Relaxed structures: NaBaHgBi

Biaxial strain was applied to NaBaHgBi in the (111) plane. Positive strain is tensile. The atoms and the rest of the lattice relaxed, so that the only stress is the imposed one.

NaBaHgBi (F-43m), relaxed in PBEsol (GPAW):
{"group": "F-43m", "cell": {"a": 8.025}, "sites": [["Ba", "4b", 0, 0, 0.5], ["Bi", "4c", 0.25, 0.25, 0.25], ["Hg", "4d", 0.25, 0.25, 0.75], ["Na", "4a", 0, 0, 0]]}

NaBaHgBi (F-43m), +0.5% biaxial strain in the (111) plane, relaxed in HSE06 (VASP):
{"group": "R3m", "cell": {"a": 5.794, "c": 14.054}, "sites": [["Ba", "3a", 0, 0, 0.5001], ["Bi", "3a", 0, 0, 0.7513], ["Hg", "3a", 0, 0, 0.2487], ["Na", "3a", 0, 0, 0.9998]]}

NaBaHgBi (F-43m), +0.5% biaxial strain in the (111) plane, relaxed in PBEsol (GPAW):
{"group": "R3m", "cell": {"a": 5.703, "c": 13.833}, "sites": [["Ba", "3a", 0, 0, 0.5001], ["Bi", "3a", 0, 0, 0.7513], ["Hg", "3a", 0, 0, 0.2486], ["Na", "3a", 0, 0, 0.0001]]}

NaBaHgBi (F-43m), +0.5% biaxial strain in the (111) plane, relaxed in r2SCAN (VASP):
{"group": "R3m", "cell": {"a": 5.785, "c": 14.021}, "sites": [["Ba", "3a", 0, 0, 0.4999], ["Bi", "3a", 0, 0, 0.2486], ["Hg", "3a", 0, 0, 0.7515], ["Na", "3a", 0, 0, 0.9999]]}

NaBaHgBi (F-43m), +1% biaxial strain in the (111) plane, relaxed in HSE06 (VASP):
{"group": "R3m", "cell": {"a": 5.823, "c": 13.994}, "sites": [["Ba", "3a", 0, 0, 0.4997], ["Bi", "3a", 0, 0, 0.2476], ["Hg", "3a", 0, 0, 0.7524], ["Na", "3a", 0, 0, 0.0003]]}

NaBaHgBi (F-43m), +1% biaxial strain in the (111) plane, relaxed in PBEsol (GPAW):
{"group": "R3m", "cell": {"a": 5.731, "c": 13.774}, "sites": [["Ba", "3a", 0, 0, 0.4999], ["Bi", "3a", 0, 0, 0.2476], ["Hg", "3a", 0, 0, 0.7526], ["Na", "3a", 0, 0, 0.9999]]}

NaBaHgBi (F-43m), +1% biaxial strain in the (111) plane, relaxed in r2SCAN (VASP):
{"group": "R3m", "cell": {"a": 5.814, "c": 13.955}, "sites": [["Ba", "3a", 0, 0, 0.4998], ["Bi", "3a", 0, 0, 0.2474], ["Hg", "3a", 0, 0, 0.7528], ["Na", "3a", 0, 0, 0.9999]]}

NaBaHgBi (F-43m), +1.5% biaxial strain in the (111) plane, relaxed in HSE06 (VASP):
{"group": "R3m", "cell": {"a": 5.852, "c": 13.943}, "sites": [["Ba", "3a", 0, 0, 0.5004], ["Bi", "3a", 0, 0, 0.7534], ["Hg", "3a", 0, 0, 0.2466], ["Na", "3a", 0, 0, 0.9996]]}

NaBaHgBi (F-43m), +1.5% biaxial strain in the (111) plane, relaxed in PBEsol (GPAW):
{"group": "R3m", "cell": {"a": 5.76, "c": 13.722}, "sites": [["Ba", "3a", 0, 0, 0.4999], ["Bi", "3a", 0, 0, 0.2467], ["Hg", "3a", 0, 0, 0.7536], ["Na", "3a", 0, 0, 0.9998]]}

NaBaHgBi (F-43m), +1.5% biaxial strain in the (111) plane, relaxed in r2SCAN (VASP):
{"group": "R3m", "cell": {"a": 5.843, "c": 13.896}, "sites": [["Ba", "3a", 0, 0, 0.5003], ["Bi", "3a", 0, 0, 0.7536], ["Hg", "3a", 0, 0, 0.246], ["Na", "3a", 0, 0, 0]]}

NaBaHgBi (F-43m), +1.5% biaxial strain in the (111) plane, other dimensions held, relaxed in HSE06 (VASP):
{"group": "R3m", "cell": {"a": 5.852, "c": 14.122}, "sites": [["Ba", "3a", 0, 0, 0.5003], ["Bi", "3a", 0, 0, 0.752], ["Hg", "3a", 0, 0, 0.248], ["Na", "3a", 0, 0, 0.9997]]}
